Crystal record: CsLi3Ta2Nb2S12 (C2/m)

CsLi3Ta2Nb2S12 was built from KLi3Ta4O12 (Im-3) by replacing K by Cs, then replacing O by S, then replacing 50% of the Ta by Nb in an ordered pattern.

Method
VASP relaxed the cell in HSE06, with PBE PAW potentials (Li_sv, S, Nb_sv, Cs_sv, Ta_pv), a 520 eV cutoff, Gaussian smearing of 0.02 eV, 25% exact exchange screened at 0.2 1/Å, and energies, forces and stresses corrected to twice the k-points along each axis by r2SCAN's change. A copy was also relaxed with r2SCAN (VASP).

Computing times, on virtual CPUs of a shared Intel Xeon server
Method | k-points | One run
HSE06 (VASP) | 2×2×2 | not given
r2SCAN (VASP) | 3×3×3 | not given
TM (VASP) | 3×3×3 | not given
SCAN (VASP) | 3×3×3 | not given
PBE0 (Quantum ESPRESSO) | 2×2×2 | 15 min on 16 CPUs
One run is the wall time to compute the 20-atom cell from scratch, at fixed geometry with those k-points, plus any analysis of its bands, orbitals and charges, which differs between methods. Semilocal runs correct the energies, forces and stresses of HSE06 (VASP) for a coarse k-mesh, and a single run's time leaves them out.

A machine-learned potential finds that this structure, once disturbed, distorts and gains at least 22 meV per atom. The formation energy's elemental references include the S8 molecule. The HSE06 k-mesh is coarse, which can put its gap about 0.05 eV off.

Structure
data_CsLi3Ta2Nb2S12
_symmetry_space_group_name_H-M 'C2/m'
_symmetry_Int_Tables_number 12
_cell_length_a 13.061
_cell_length_b 9.235
_cell_length_c 9.236
_cell_angle_alpha 90
_cell_angle_beta 135
_cell_angle_gamma 90
loop_
_atom_site_label
_atom_site_fract_x
_atom_site_fract_y
_atom_site_fract_z
Li1 0 0.5 0.5
Li2 0 0.5 0
Li3 0 0 0.5
S1 0.0007 0.1897 0.3094
S2 0.308 0 0.1175
S3 0.3093 0 0.4982
S4 0.1897 0.3086 0.1901
Cs1 0 0 0
Nb1 0.25 0.25 0
Ta1 0.25 0.25 0.5

Properties
Property | Method and value
Band gap (eV) | HSE06 gives 0.44, r2SCAN gives 0.24
Formation energy (eV/atom) | HSE06 gives −0.998, r2SCAN gives −1.126
Volume per atom (Å³) | HSE06 gives 19.69, r2SCAN gives 20.00

In HSE06 the valence edge is mainly S p; the conduction edge is mainly Nb d and Ta d. PBE0 typically makes a semiconductor's gap 0.5 eV too wide. The hybrid PBE0 in the program Quantum ESPRESSO disagrees on the band gap, giving 0.90 eV.

Stability
At 0 K, the machine-learned potential MACE-MPA-0 finds it unstable, with imaginary vibration at the zone centre (down to 126i cm⁻¹).